Relaxed structures: Ba2ZnTeO6

In Ba2ZnTeO6, one Zn atom in 4 was replaced by Sb or Au. All runs used one cell of 40 atoms, in which the atoms and the lattice relaxed.

Ba2ZnTeO6 (Fm-3m), relaxed in PBEsol (VASP):
{"group": "Fm-3m", "cell": {"a": 8.142}, "sites": [["Ba", "8c", 0.25, 0.25, 0.25], ["O", "24e", 0, 0, 0.2602], ["Te", "4b", 0, 0, 0.5], ["Zn", "4a", 0, 0, 0]]}

Sb substituting for Zn in Ba2ZnTeO6 (Fm-3m), 1 in 4, relaxed in PBEsol (VASP):
{"group": "Pm-3m", "cell": {"a": 8.253}, "sites": [["Ba", "8g", 0.2556, 0.2556, 0.2556], ["O", "6e", 0, 0, 0.2597], ["O", "6f", 0.2549, 0.5, 0.5], ["O", "12h", 0, 0.2385, 0.5], ["Sb", "1a", 0, 0, 0], ["Te", "1b", 0.5, 0.5, 0.5], ["Te", "3d", 0, 0, 0.5], ["Zn", "3c", 0, 0.5, 0.5]]}

Au substituting for Zn in Ba2ZnTeO6 (Fm-3m), 1 in 4, spin-polarized, relaxed in PBEsol (VASP):
{"group": "Pm-3m", "cell": {"a": 8.208}, "sites": [["Au", "1a", 0, 0, 0], ["Ba", "8g", 0.2514, 0.2514, 0.2514], ["O", "6e", 0, 0, 0.2651], ["O", "6f", 0.2615, 0.5, 0.5], ["O", "12h", 0, 0.2406, 0.5], ["Te", "1b", 0.5, 0.5, 0.5], ["Te", "3d", 0, 0, 0.5], ["Zn", "3c", 0, 0.5, 0.5]]}
